Relaxed structures: SrAuSi3

In strained SrAuSi3, one Au atom in 9 was replaced by Pd or Cd. All runs used one cell of 45 atoms, in which the atoms and the lattice normal to the strained plane relaxed.

SrAuSi3 (I4mm), under +0.75% of biaxial strain in the (001) plane (on the ordered crystal's own axes), relaxed in PBEsol:
{"group": "I4mm", "cell": {"a": 4.413, "c": 9.785}, "sites": [["Au", "2a", 0, 0, 0.6332], ["Si", "2a", 0, 0, 0.3781], ["Si", "4b", 0, 0.5, 0.2561], ["Sr", "2a", 0, 0, 0.999]]}

SrAuSi3 (I4mm), under +0.75% of biaxial strain in the (001) plane (on the ordered crystal's own axes), relaxed in r2SCAN:
{"group": "I4mm", "cell": {"a": 4.413, "c": 9.926}, "sites": [["Au", "2a", 0, 0, 0.6329], ["Si", "2a", 0, 0, 0.3782], ["Si", "4b", 0, 0.5, 0.2561], ["Sr", "2a", 0, 0, 0.9991]]}

Pd substituting for Au in SrAuSi3 (I4mm), under +0.75% of biaxial strain in the (001) plane (on the ordered crystal's own axes), 1 in 9, relaxed in PBEsol:
{"group": "I4mm", "cell": {"a": 13.238, "c": 9.774}, "sites": [["Au", "8c", 0.1667, 0.1667, 0.1337], ["Au", "8d", 0, 0.3327, 0.6338], ["Pd", "2a", 0, 0, 0.6364], ["Si", "2a", 0, 0, 0.3859], ["Si", "4b", 0, 0.5, 0.2558], ["Si", "8c", 0.1665, 0.1665, 0.8784], ["Si", "8d", 0, 0.1618, 0.7527], ["Si", "8d", 0, 0.1649, 0.2566], ["Si", "8d", 0, 0.3328, 0.3782], ["Si", "16e", 0.1665, 0.3329, 0.756], ["Sr", "2a", 0, 0, 0.9988], ["Sr", "8c", 0.1664, 0.1664, 0.4991], ["Sr", "8d", 0, 0.3322, 0.9979]]}

Pd substituting for Au in SrAuSi3 (I4mm), under +0.75% of biaxial strain in the (001) plane (on the ordered crystal's own axes), 1 in 9, relaxed in r2SCAN:
{"group": "I4mm", "cell": {"a": 13.238, "c": 9.919}, "sites": [["Au", "8c", 0.1667, 0.1667, 0.1334], ["Au", "8d", 0, 0.3328, 0.6336], ["Pd", "2a", 0, 0, 0.6365], ["Si", "2a", 0, 0, 0.3853], ["Si", "4b", 0, 0.5, 0.2558], ["Si", "8c", 0.1666, 0.1666, 0.8787], ["Si", "8d", 0, 0.1616, 0.7529], ["Si", "8d", 0, 0.1649, 0.2564], ["Si", "8d", 0, 0.3328, 0.3785], ["Si", "16e", 0.1665, 0.333, 0.756], ["Sr", "2a", 0, 0, 0.999], ["Sr", "8c", 0.1664, 0.1664, 0.4992], ["Sr", "8d", 0, 0.3322, 0.9979]]}

Cd substituting for Au in SrAuSi3 (I4mm), under +0.75% of biaxial strain in the (001) plane (on the ordered crystal's own axes), 1 in 9, relaxed in PBEsol:
{"group": "I4mm", "cell": {"a": 13.238, "c": 9.836}, "sites": [["Au", "8c", 0.1673, 0.1673, 0.1333], ["Au", "8d", 0, 0.3342, 0.632], ["Cd", "2a", 0, 0, 0.6245], ["Si", "2a", 0, 0, 0.3628], ["Si", "4b", 0, 0.5, 0.2568], ["Si", "8c", 0.1666, 0.1666, 0.8801], ["Si", "8d", 0, 0.1703, 0.2541], ["Si", "8d", 0, 0.1716, 0.7615], ["Si", "8d", 0, 0.3344, 0.3781], ["Si", "16e", 0.1664, 0.3324, 0.7563], ["Sr", "2a", 0, 0, 0.0027], ["Sr", "8c", 0.1675, 0.1675, 0.4976], ["Sr", "8d", 0, 0.3347, 0.0004]]}

Cd substituting for Au in SrAuSi3 (I4mm), under +0.75% of biaxial strain in the (001) plane (on the ordered crystal's own axes), 1 in 9, relaxed in r2SCAN:
{"group": "I4mm", "cell": {"a": 13.238, "c": 9.975}, "sites": [["Au", "8c", 0.1674, 0.1674, 0.1331], ["Au", "8d", 0, 0.3343, 0.6314], ["Cd", "2a", 0, 0, 0.6242], ["Si", "2a", 0, 0, 0.3628], ["Si", "4b", 0, 0.5, 0.2569], ["Si", "8c", 0.1665, 0.1665, 0.8801], ["Si", "8d", 0, 0.1705, 0.2542], ["Si", "8d", 0, 0.1721, 0.7617], ["Si", "8d", 0, 0.3345, 0.3777], ["Si", "16e", 0.1663, 0.3321, 0.7565], ["Sr", "2a", 0, 0, 0.0033], ["Sr", "8c", 0.1677, 0.1677, 0.4976], ["Sr", "8d", 0, 0.3347, 0.001]]}
